Relaxed structures: MnV2O6

One point defect at a time was put into MnV2O6: O vacancy (site 3 of 3); O interstitial. The perfect cell has 27 atoms. Its lattice was held, and the atoms relaxed.

A neutral O vacancy (site 3 of 3) in MnV2O6 (C2/m), 27-atom cell, spin-polarized, relaxed in PBEsol (Quantum ESPRESSO):
26
Lattice="1.0329 0 -6.8736 4.905 -5.1461 0.1266 -4.905 -5.1461 -0.1266" pbc="T T T"
O -1.227 -6.879 -6.199
O -1.227 -3.414 -6.199
V -1.548 -5.146 -5.627
V 3.326 -6.797 -5.521
V 3.326 -3.495 -5.521
O -3.064 -5.146 -4.987
O 1.787 -6.741 -4.939
O 1.787 -3.551 -4.939
O -0.432 -8.712 -4.384
O -0.432 -1.58 -4.384
O -0.459 -5.146 -4.308
Mn 0.504 -6.855 -3.455
Mn 0.504 -3.437 -3.455
Mn 5.407 -5.146 -3.314
O 1.502 -5.146 -2.578
O 1.458 -8.468 -2.516
O 1.458 -1.824 -2.516
O -0.821 -6.869 -1.992
O -0.821 -3.424 -1.992
O 4.181 -5.146 -1.811
V -2.334 -6.879 -1.345
V 2.607 -5.146 -1.289
V -2.334 -3.413 -1.345
O -2.701 -5.146 -0.828
O 2.318 -6.774 -0.573
O 2.318 -3.518 -0.573

A neutral O interstitial in MnV2O6 (C2/m), 27-atom cell, spin-polarized, relaxed in PBEsol (Quantum ESPRESSO):
28
Lattice="1.0329 0 -6.8736 4.905 -5.1461 0.1266 -4.905 -5.1461 -0.1266" pbc="T T T"
O -1.044 -6.847 -6.199
O -1.312 -3.423 -6.226
O 3.798 -5.121 -6.103
V -1.574 -5.168 -5.642
V 3.329 -6.815 -5.54
V 3.433 -3.409 -5.523
O -3.094 -5.226 -5.024
O 1.882 -3.383 -4.978
O 1.814 -6.776 -4.897
O -0.458 -1.724 -4.367
O -0.418 -8.567 -4.291
O -0.468 -5.036 -4.327
Mn 0.551 -3.359 -3.534
Mn 0.511 -10.278 -3.439
Mn 0.491 -6.772 -3.443
O 1.542 -1.693 -2.654
O 1.528 -5.086 -2.648
O 1.549 -8.627 -2.549
O -0.797 -6.87 -1.96
O 4.106 -5.172 -1.855
O -0.65 -2.928 -1.848
O -0.792 -4.339 -1.555
V -2.352 -6.851 -1.397
V 2.559 -5.138 -1.283
V -2.356 -3.475 -1.315
O -2.938 -5.201 -0.768
O 2.121 -6.827 -0.707
O 2.177 -3.409 -0.703
